Relaxed structures: In3GaP2Sb2

In In3GaP2Sb2, every Sb atom was replaced by As or Bi. Each began in the structure of In3GaP2Sb2, and the atoms and the lattice relaxed within its symmetry.

In3GaP2As2 (Amm2), relaxed in r2SCAN (VASP):
{"group": "Amm2", "cell": {"a": 4.158, "b": 8.35, "c": 11.815}, "sites": [["As", "4d", 0, 0.2397, 0.8804], ["Ga", "2a", 0, 0, 0.0036], ["In", "2a", 0, 0, 0.5033], ["In", "4e", 0.5, 0.2493, 0.2459], ["P", "2b", 0.5, 0, 0.1154], ["P", "2b", 0.5, 0, 0.6251]]}

In3GaP2As2 (Amm2), relaxed in PBEsol (Quantum ESPRESSO):
{"group": "Amm2", "cell": {"a": 4.145, "b": 8.325, "c": 11.778}, "sites": [["As", "4d", 0, 0.2398, 0.8804], ["Ga", "2a", 0, 0, 0.0039], ["In", "2a", 0, 0, 0.5033], ["In", "4e", 0.5, 0.2488, 0.2457], ["P", "2b", 0.5, 0, 0.1152], ["P", "2b", 0.5, 0, 0.6254]]}

In3GaP2Bi2 (Amm2), relaxed in PBEsol (Quantum ESPRESSO):
{"group": "Amm2", "cell": {"a": 4.325, "b": 8.759, "c": 12.561}, "sites": [["Bi", "4d", 0, 0.2404, 0.8804], ["Ga", "2a", 0, 0, 0.0165], ["In", "2a", 0, 0, 0.5149], ["In", "4e", 0.5, 0.2477, 0.2328], ["P", "2b", 0.5, 0, 0.116], ["P", "2b", 0.5, 0, 0.6263]]}

In3GaP2Bi2 (Amm2), held on the lattice of In3GaP2Sb2, relaxed in r2SCAN (VASP):
{"group": "Amm2", "cell": {"a": 4.305, "b": 8.69, "c": 12.294}, "sites": [["Bi", "4d", 0, 0.2414, 0.8803], ["Ga", "2a", 0, 0, 0.0151], ["In", "2a", 0, 0, 0.516], ["In", "4e", 0.5, 0.2472, 0.2331], ["P", "2b", 0.5, 0, 0.1154], ["P", "2b", 0.5, 0, 0.6268]]}

In3GaP2Bi2 (Amm2), held on the lattice of In3GaP2Sb2, relaxed in PBEsol (Quantum ESPRESSO):
{"group": "Amm2", "cell": {"a": 4.285, "b": 8.656, "c": 12.234}, "sites": [["Bi", "4d", 0, 0.2402, 0.8804], ["Ga", "2a", 0, 0, 0.0169], ["In", "2a", 0, 0, 0.5154], ["In", "4e", 0.5, 0.2469, 0.2325], ["P", "2b", 0.5, 0, 0.1152], ["P", "2b", 0.5, 0, 0.6266]]}
